Relaxed structures: HfVB2

Shear strain was applied to HfVB2 between [001] and [010]. The strain is the decrease of the right angle between them, in hundredths of a radian. Indices refer to the conventional cell of the ordered crystal (Pmn21). Only the atoms relaxed in the strained cells.

HfVB2 (Pmn21), +0.75% shear strain between [001] and [010], relaxed in PBEsol:
{"group": "Pm", "cell": {"a": 4.62, "b": 3.07, "c": 6.079, "beta": 90.43}, "sites": [["B", "1a", 0.6026, 0, 0.26], ["B", "1a", 0.9099, 0, 0.798], ["B", "1b", 0.1026, 0.5, 0.7404], ["B", "1b", 0.4084, 0.5, 0.2018], ["Hf", "1a", 0.117, 0, 0.414], ["Hf", "1b", 0.6168, 0.5, 0.5861], ["V", "1a", 0.3719, 0, 0.9348], ["V", "1b", 0.8707, 0.5, 0.0649]]}

HfVB2 (Pmn21), +1.5% shear strain between [001] and [010], relaxed in PBEsol:
{"group": "Pm", "cell": {"a": 4.62, "b": 3.07, "c": 6.079, "beta": 90.86}, "sites": [["B", "1a", 0.6026, 0, 0.2602], ["B", "1a", 0.9107, 0, 0.7979], ["B", "1b", 0.1026, 0.5, 0.7406], ["B", "1b", 0.4076, 0.5, 0.2017], ["Hf", "1a", 0.1171, 0, 0.414], ["Hf", "1b", 0.6167, 0.5, 0.5861], ["V", "1a", 0.3725, 0, 0.9346], ["V", "1b", 0.8702, 0.5, 0.0648]]}

HfVB2 (Pmn21), +2.25% shear strain between [001] and [010], relaxed in PBEsol:
{"group": "Pm", "cell": {"a": 4.62, "b": 3.07, "c": 6.079, "beta": 91.29}, "sites": [["B", "1a", 0.6025, 0, 0.2604], ["B", "1a", 0.9114, 0, 0.7979], ["B", "1b", 0.1026, 0.5, 0.7408], ["B", "1b", 0.4069, 0.5, 0.2015], ["Hf", "1a", 0.1172, 0, 0.4141], ["Hf", "1b", 0.6166, 0.5, 0.5862], ["V", "1a", 0.3731, 0, 0.9344], ["V", "1b", 0.8696, 0.5, 0.0647]]}
